Relaxed structures: CsCuSe4

One point defect at a time was put into CsCuSe4: Se vacancy (next to 2 Cu and 1 Se); Cu interstitial; Ar interstitial. The perfect cell has 48 atoms. Its lattice was held, and the atoms relaxed.

CsCuSe4 (P212121), relaxed in r2SCAN:
{"group": "P2_12_12_1", "cell": {"a": 5.565, "b": 9.161, "c": 14.248}, "sites": [["Cs", "4a", 0.1785, 0.5626, 0.8302], ["Cu", "4a", 0.0334, 0.6386, 0.5605], ["Se", "4a", 0.0775, 0.0826, 0.4345], ["Se", "4a", 0.1357, 0.2014, 0.0921], ["Se", "4a", 0.1609, 0.3916, 0.5911], ["Se", "4a", 0.1622, 0.8648, 0.3455]]}

A neutral Se vacancy (next to 2 Cu and 1 Se) in CsCuSe4 (P212121), 48-atom cell, relaxed in r2SCAN:
47
Lattice="5.5651 9.1615 0 5.5651 -9.1615 0 -5.5651 0 -14.2479" pbc="T T T"
Cu 0.199 -7.929 -13.359
Se -2.371 -0.793 -13.367
Cu 0.194 1.247 -13.404
Se 3.232 -0.75 -13.335
Se 0.917 -1.012 -12.979
Se 2.041 -6.48 -12.886
Se 2.022 2.731 -12.925
Se 0.891 8.132 -12.921
Se -1.869 1.154 -12.051
Se 3.69 1.238 -12.05
Cs -1.001 -3.989 -11.778
Cs -1.247 5.257 -11.743
Cs 0.997 0.721 -9.623
Cs 6.48 0.804 -9.468
Se 1.704 5.742 -9.496
Se 1.61 -3.181 -8.953
Se -2.278 -1.794 -8.819
Se 3.552 -1.767 -8.548
Se 4.432 -5.553 -8.397
Se 4.553 3.772 -8.175
Cu 5.284 -3.332 -8.06
Se 2.209 3.894 -7.972
Se 2.197 -5.193 -7.762
Cu -0.491 -3.102 -7.729
Cu 3.252 -0.564 -6.569
Cu 2.643 7.784 -6.474
Se -0.374 0.361 -6.339
Se 6.34 -2.771 -5.931
Se 5.286 0.885 -5.904
Se 7.657 0.868 -5.859
Se 1.823 1.075 -5.742
Se -0.638 -1.893 -5.6
Se 4.821 -1.298 -4.832
Cs 4.056 -5.431 -4.684
Cs 3.69 4.084 -4.577
Cs 1.643 -0.716 -2.522
Cs 7.537 -0.586 -2.503
Se 6.474 3.336 -2.177
Se 6.53 -5.833 -2.127
Se 4.84 -7.327 -1.285
Se 3.684 -3.618 -1.342
Se 4.824 1.808 -1.329
Se 3.715 5.549 -1.168
Se 5.997 -3.807 -0.928
Cu 3.002 3.274 -0.8
Cu 8.556 3.295 -0.847
Se 6.034 5.278 -0.812

A neutral Se vacancy (next to 2 Cu and 1 Se) in CsCuSe4 (P212121), 48-atom cell, relaxed in PBEsol:
47
Lattice="5.4269 8.7367 0 5.4269 -8.7367 0 -5.4269 0 -14.146" pbc="T T T"
Se -2.172 -0.903 -13.422
Se 3.274 -0.889 -13.404
Cu 0.17 -7.655 -13.328
Cu 0.164 1.113 -13.345
Se 0.872 -1.143 -13.014
Se 0.867 7.566 -12.97
Se 1.943 -6.183 -12.817
Se 1.932 2.606 -12.83
Se -1.841 1.021 -11.966
Se 3.589 1.082 -11.982
Cs -0.937 -3.934 -11.595
Cs -1.161 4.869 -11.559
Cs 0.963 0.532 -9.654
Cs 6.249 0.633 -9.5
Se 1.697 5.368 -9.399
Se 1.577 -3.191 -8.894
Se -2.151 -1.704 -8.771
Se 3.481 -1.757 -8.446
Se -1.028 3.211 -8.181
Cu 5.192 -3.3 -7.93
Se 4.476 3.448 -7.937
Se 2.034 3.575 -7.716
Se 2.071 -5.214 -7.597
Cu -0.44 -2.99 -7.625
Cu 3.138 -0.484 -6.533
Se -0.524 0.528 -6.465
Cu 2.608 7.518 -6.482
Se 5.029 1.069 -6.047
Se 6.228 -2.618 -5.862
Se 7.468 1.024 -5.913
Se 1.74 1.226 -5.833
Se -0.572 -1.708 -5.569
Se 4.698 -1.105 -4.795
Cs 3.836 -4.919 -4.56
Cs 3.579 4.038 -4.442
Cs 1.655 -0.541 -2.597
Cs 7.377 -0.443 -2.582
Se 6.31 3.269 -2.168
Se 6.344 -5.47 -2.136
Se 4.673 -6.985 -1.302
Se 4.672 1.711 -1.339
Se 3.588 -3.256 -1.172
Se 3.602 5.458 -1.06
Cu 2.907 3.186 -0.785
Cu 8.32 3.231 -0.806
Se 5.982 -3.482 -0.744
Se 6.006 5.192 -0.672

A neutral Cu interstitial in CsCuSe4 (P212121), 48-atom cell, relaxed in r2SCAN:
49
Lattice="5.5651 9.1615 0 5.5651 -9.1615 0 -5.5651 0 -14.2479" pbc="T T T"
Cu 0.043 -7.725 -13.507
Cu 0.014 1.394 -13.492
Se 3.248 -0.899 -13.407
Se 0.407 8.235 -13.162
Se 1.931 -6.386 -13.072
Se 0.588 -0.902 -12.961
Se 1.926 2.754 -13.04
Se -2.602 -0.924 -12.872
Se 3.531 1.189 -12.185
Se -1.967 1.339 -12.106
Cs -1.026 5.15 -11.85
Cs -0.921 -4.231 -11.774
Cs 6.49 0.482 -9.657
Cs 0.926 0.532 -9.58
Se 1.895 5.794 -9.355
Se 1.871 -3.352 -9.343
Se -2.022 -1.876 -8.45
Se -0.885 3.576 -8.472
Se 3.529 -1.865 -8.445
Se 4.673 3.55 -8.399
Se 2.355 -5.385 -8.132
Se 2.343 3.785 -8.092
Cu -0.182 -3.339 -7.986
Cu 5.383 -3.324 -8.012
Cu 2.593 -1.279 -6.27
Se 5.119 0.755 -6.253
Cu 2.594 7.89 -6.294
Se -0.433 0.753 -6.225
Se 1.888 0.988 -5.873
Se 7.445 1.002 -5.93
Se 0.751 -2.738 -5.817
Se 6.316 -2.729 -5.839
Se -0.904 -1.231 -4.942
Se 4.67 -1.223 -4.945
Cs 3.753 -5.141 -4.809
Cs 3.704 4.043 -4.758
Cs 7.411 -0.383 -2.488
Se 6.44 -5.821 -2.387
Cs 1.733 -0.385 -2.368
Se 6.383 3.513 -2.282
Se 3.621 -3.473 -1.456
Se 4.706 -7.134 -1.424
Se 4.744 1.979 -1.424
Se 3.563 5.69 -1.351
Se 5.982 -3.628 -1.039
Cu 2.863 3.406 -0.984
Se 5.896 5.501 -0.976
Cu 8.418 3.455 -0.909
Cu 4.572 -1.829 -0.078

A neutral Cu interstitial in CsCuSe4 (P212121), 48-atom cell, relaxed in PBEsol:
49
Lattice="5.4269 8.7367 0 5.4269 -8.7367 0 -5.4269 0 -14.146" pbc="T T T"
Se 3.195 -1.003 -13.473
Cu 0.04 -7.379 -13.409
Cu 0.024 1.309 -13.368
Se 0.413 7.735 -13.126
Se 1.868 -6.021 -12.965
Se 1.896 2.682 -12.935
Se 0.648 -0.96 -12.834
Se -2.486 -0.961 -12.689
Se 3.479 1.084 -12.089
Se -1.885 1.29 -11.957
Cs -0.954 4.859 -11.668
Cs -0.873 -4.086 -11.606
Cs 6.303 0.395 -9.654
Cs 0.933 0.445 -9.565
Se 1.819 -3.262 -9.281
Se 1.839 5.461 -9.291
Se -1.951 -1.755 -8.41
Se 3.471 -1.759 -8.395
Se -0.882 3.243 -8.284
Se 4.54 3.238 -8.232
Se 2.142 -5.255 -7.902
Cu -0.179 -3.239 -7.904
Cu 5.252 -3.242 -7.92
Se 2.135 3.504 -7.86
Se -0.572 0.862 -6.363
Se 4.841 0.862 -6.362
Cu 2.531 -1.123 -6.268
Cu 2.527 7.611 -6.294
Se 1.821 1.133 -5.955
Se 7.242 1.13 -5.999
Se 0.756 -2.602 -5.776
Se 6.182 -2.603 -5.79
Se -0.89 -1.076 -4.919
Se 4.539 -1.082 -4.909
Cs 3.65 -4.82 -4.722
Cs 3.607 3.976 -4.656
Cs 7.22 -0.315 -2.577
Cs 1.721 -0.368 -2.46
Se 6.31 -5.598 -2.43
Se 6.218 3.336 -2.286
Se 3.531 -3.258 -1.523
Se 4.579 -6.892 -1.422
Se 4.594 1.819 -1.382
Se 3.499 5.55 -1.25
Se 5.94 -3.483 -1.036
Cu 2.789 3.291 -0.95
Cu 8.215 3.31 -0.909
Se 5.902 5.304 -0.847
Cu 4.476 -1.712 -0.108

A neutral Ar interstitial in CsCuSe4 (P212121), 48-atom cell, relaxed in r2SCAN:
49
Lattice="5.5651 9.1615 0 5.5651 -9.1615 0 -5.5651 0 -14.2479" pbc="T T T"
Cu 0.242 -7.943 -13.328
Se 3.266 -0.806 -13.326
Cu 0.235 1.185 -13.254
Se -2.289 -0.829 -13.18
Se 0.964 -1.081 -12.876
Se 0.942 8.115 -12.875
Se 2.084 -6.488 -12.841
Se 2.069 2.659 -12.799
Se 3.741 1.142 -11.993
Se -1.839 1.178 -11.924
Cs -1.046 5.14 -11.778
Cs -1.042 -4.073 -11.749
Cs 1.005 0.644 -9.563
Se 1.809 -3.378 -9.477
Cs 6.499 0.654 -9.549
Se 1.727 5.809 -9.425
Se -2.196 -1.807 -8.646
Se 3.455 -1.82 -8.615
Se -1.013 3.596 -8.418
Se 4.525 3.603 -8.45
Cu -0.338 -3.253 -8.306
Se 2.236 -5.281 -8.061
Cu 5.255 -3.284 -8.063
Se 2.219 3.893 -8.036
Cu 2.504 -1.166 -6.485
Cu 2.502 7.946 -6.419
Se -0.529 0.806 -6.329
Se 0.588 -2.613 -6.242
Se 5.055 0.839 -6.245
Se 6.229 -2.668 -5.92
Se 7.379 1.032 -5.861
Se 1.781 1.057 -5.882
Se -0.976 -1.232 -5.13
Se 4.541 -1.187 -5.055
Cs 4.178 -5.415 -4.715
Cs 3.889 4.046 -4.708
Ar 2.044 -3.22 -3.6
Cs 7.305 -0.703 -2.455
Cs 1.941 -0.259 -2.216
Se 6.571 -5.8 -2.052
Se 6.553 3.294 -2.021
Se 4.863 -7.3 -1.236
Se 4.902 1.782 -1.178
Se 3.786 5.526 -1.187
Se 3.874 -3.581 -0.979
Se 6.182 -3.861 -0.655
Cu 3.072 3.265 -0.748
Cu 8.623 3.329 -0.692
Se 6.084 5.252 -0.703

A neutral Ar interstitial in CsCuSe4 (P212121), 48-atom cell, relaxed in PBEsol:
49
Lattice="5.4269 8.7367 0 5.4269 -8.7367 0 -5.4269 0 -14.146" pbc="T T T"
Se 3.319 -0.917 -13.353
Cu 0.196 -7.663 -13.27
Se -2.097 -0.933 -13.223
Cu 0.187 1.047 -13.155
Se 0.927 -1.199 -12.851
Se 0.902 7.555 -12.896
Se 1.966 -6.184 -12.732
Se 1.96 2.539 -12.69
Se 3.625 1.013 -11.889
Se -1.832 1.053 -11.801
Cs -0.967 -4.031 -11.605
Cs -0.971 4.748 -11.616
Cs 0.949 0.477 -9.567
Cs 6.282 0.483 -9.573
Se 1.8 -3.299 -9.424
Se 1.718 5.461 -9.375
Se -2.079 -1.705 -8.609
Se 3.43 -1.739 -8.554
Se -0.955 3.264 -8.275
Se 4.448 3.28 -8.289
Cu -0.288 -3.168 -8.233
Cu 5.175 -3.209 -7.973
Se 2.085 -5.193 -7.897
Se 2.071 3.575 -7.853
Cu 2.485 -1.043 -6.456
Se -0.651 0.863 -6.463
Se 4.794 0.928 -6.369
Cu 2.481 7.669 -6.433
Se 0.648 -2.529 -6.192
Se 1.746 1.179 -5.984
Se 7.207 1.171 -5.989
Se 6.145 -2.542 -5.879
Se -0.916 -1.124 -5.091
Se 4.453 -1.06 -5.008
Cs 4.102 -5.104 -4.654
Cs 3.748 3.962 -4.594
Ar 1.949 -3.042 -3.514
Cs 7.198 -0.505 -2.53
Cs 1.892 -0.123 -2.257
Se 6.377 -5.408 -2.026
Se 6.34 3.19 -1.994
Se 4.682 -6.933 -1.221
Se 4.713 1.687 -1.131
Se 3.672 5.454 -1.038
Se 3.712 -3.226 -0.868
Cu 2.947 3.206 -0.689
Cu 8.351 3.268 -0.638
Se 6.106 -3.458 -0.517
Se 6.057 5.16 -0.54
